HfRhNiCu (Pmmm)

The starting structure is a calculated one from the Alexandria database (agm005188661).

Method
We optimised the atoms and lattice with plane-wave r2SCAN in our DFT code, keeping the symmetry. For comparison we relaxed it with PBEsol (our DFT code), the machine-learned potential PET-OMat-S and LDA (VASP).

Computing times, on virtual CPUs of a shared AMD EPYC server
Method | k-points | One run
r2SCAN (our DFT code) | 10×10×10 | 68 s on 1 CPU
r2SCAN (VASP) | 10×10×10 | not given
PBEsol (our DFT code) | 10×10×10 | 45 s on 1 CPU
LDA (VASP) | 10×10×10 | not given
r2SCAN+rVV10 (our DFT code) | 10×10×10 | 44 s on 1 CPU
MS-PBEl (VASP) | 10×10×10 | not given
HSE06 (our DFT code) | 8×8×8 | 44 s on 4 CPUs
PET-OMat-S | n/a | under 1 s on 1 CPU
PBEsol+DMFT (w2dynamics) | 14×12×12 | not given
One run is the wall time to compute the 4-atom cell from scratch, at fixed geometry with those k-points, plus any analysis of its bands, orbitals and charges, which differs between methods. DMFT's k-points and times are for primitive cells, which can have fewer atoms, and one run covers its bands and all the iterations of its loop.

The properties listed below are for a state with no moment on Ni. The Fermi velocity is from interpolated bands, which at times puts it 10 to 20% too low. The density of states is a broadened average over interpolated bands, and can be 20% or more from the value at the Fermi level itself.

Properties
Property | r2SCAN | PBEsol | PET-OMat-S | LDA
Formation energy (eV/atom) | −0.558 | −0.552 | −0.562 | −0.588
Volume per atom (Å³) | 13.81 | 13.61 | 14.07 | 13.21
Bulk modulus (GPa) | n/a | 200 | 179 | n/a
Density of states at E_F (states/eV per atom) | 0.27 | 0.29 | n/a | 0.30
Shear modulus (GPa) | n/a | 85 | 86 | n/a
Debye temperature from elasticity (K) | n/a | 367 | 369 | n/a
Highest phonon at Γ (cm⁻¹) | n/a | 242 | 230 | n/a
Mean Fermi velocity (10⁵ m/s) | 3.1 | 2.9 | n/a | 2.9

It has no band gap in r2SCAN. It has none in HSE06 either. Dynamical mean-field theory (PBEsol+DMFT in w2dynamics; U = 8.5 eV and J = 0.93 eV on Ni d; U = 4.5 eV and J = 0.67 eV on Rh d) describes the paramagnet at 600 K. Such results depend on U and J. The paramagnet is a Fermi liquid. It has a mass enhancement of 1.1 and no large unscreened d moment.

Stability
At 0 K, PBEsol finds no imaginary vibration at the zone centre.

Structure
Orthorhombic, Pmmm (No. 47), with a = 3.596 Å, b = 3.886 Å, c = 3.952 Å
Ni 1d (1/2, 0, 1/2)
Cu 1g (0, 1/2, 1/2)
Rh 1f (1/2, 1/2, 0)
Hf 1a (0, 0, 0)